Relaxed structures: Ir3InB

One point defect at a time was put into Ir3InB: B vacancy; In vacancy. The perfect cell has 40 atoms. Its lattice was held, and the atoms relaxed.

Ir3InB (Pm-3m), relaxed in r2SCAN:
{"group": "Pm-3m", "cell": {"a": 4.14}, "sites": [["B", "1b", 0.5, 0.5, 0.5], ["In", "1a", 0, 0, 0], ["Ir", "3c", 0, 0.5, 0.5]]}

Ir3InB (Pm-3m), relaxed in PBEsol:
{"group": "Pm-3m", "cell": {"a": 4.126}, "sites": [["B", "1b", 0.5, 0.5, 0.5], ["In", "1a", 0, 0, 0], ["Ir", "3c", 0, 0.5, 0.5]]}

Ir3InB (Pm-3m), relaxed in r2SCAN+rVV10:
{"group": "Pm-3m", "cell": {"a": 4.128}, "sites": [["B", "1b", 0.5, 0.5, 0.5], ["In", "1a", 0, 0, 0], ["Ir", "3c", 0, 0.5, 0.5]]}

A neutral B vacancy in Ir3InB (Pm-3m), 40-atom cell, relaxed in r2SCAN:
{"group": "Pm-3m", "cell": {"a": 8.28}, "sites": [["B", "1b", 0.5, 0.5, 0.5], ["B", "3c", 0, 0.5, 0.5], ["B", "3d", 0, 0, 0.5], ["In", "8g", 0.2469, 0.2469, 0.2469], ["Ir", "6e", 0, 0, 0.2417], ["Ir", "6f", 0.2497, 0.5, 0.5], ["Ir", "12h", 0, 0.2496, 0.5]]}

A neutral B vacancy in Ir3InB (Pm-3m), 40-atom cell, relaxed in PBEsol:
{"group": "Pm-3m", "cell": {"a": 8.251}, "sites": [["B", "1b", 0.5, 0.5, 0.5], ["B", "3c", 0, 0.5, 0.5], ["B", "3d", 0, 0, 0.5], ["In", "8g", 0.2472, 0.2472, 0.2472], ["Ir", "6e", 0, 0, 0.2412], ["Ir", "6f", 0.2497, 0.5, 0.5], ["Ir", "12h", 0, 0.2496, 0.5]]}

A neutral In vacancy in Ir3InB (Pm-3m), 40-atom cell, relaxed in r2SCAN:
{"group": "Pm-3m", "cell": {"a": 8.28}, "sites": [["B", "8g", 0.2482, 0.2482, 0.2482], ["In", "1b", 0.5, 0.5, 0.5], ["In", "3c", 0, 0.5, 0.5], ["In", "3d", 0, 0, 0.5], ["Ir", "12i", 0, 0.2513, 0.2513], ["Ir", "12j", 0.2509, 0.2509, 0.5]]}

A neutral In vacancy in Ir3InB (Pm-3m), 40-atom cell, relaxed in PBEsol:
{"group": "Pm-3m", "cell": {"a": 8.251}, "sites": [["B", "8g", 0.2485, 0.2485, 0.2485], ["In", "1b", 0.5, 0.5, 0.5], ["In", "3c", 0, 0.5, 0.5], ["In", "3d", 0, 0, 0.5], ["Ir", "12i", 0, 0.2503, 0.2503], ["Ir", "12j", 0.2506, 0.2506, 0.5]]}

A neutral In vacancy in Ir3InB (Pm-3m), 40-atom cell, relaxed in r2SCAN+rVV10:
{"group": "Pm-3m", "cell": {"a": 8.256}, "sites": [["B", "8g", 0.2483, 0.2483, 0.2483], ["In", "1b", 0.5, 0.5, 0.5], ["In", "3c", 0, 0.5, 0.5], ["In", "3d", 0, 0, 0.5], ["Ir", "12i", 0, 0.2507, 0.2507], ["Ir", "12j", 0.2507, 0.2507, 0.5]]}
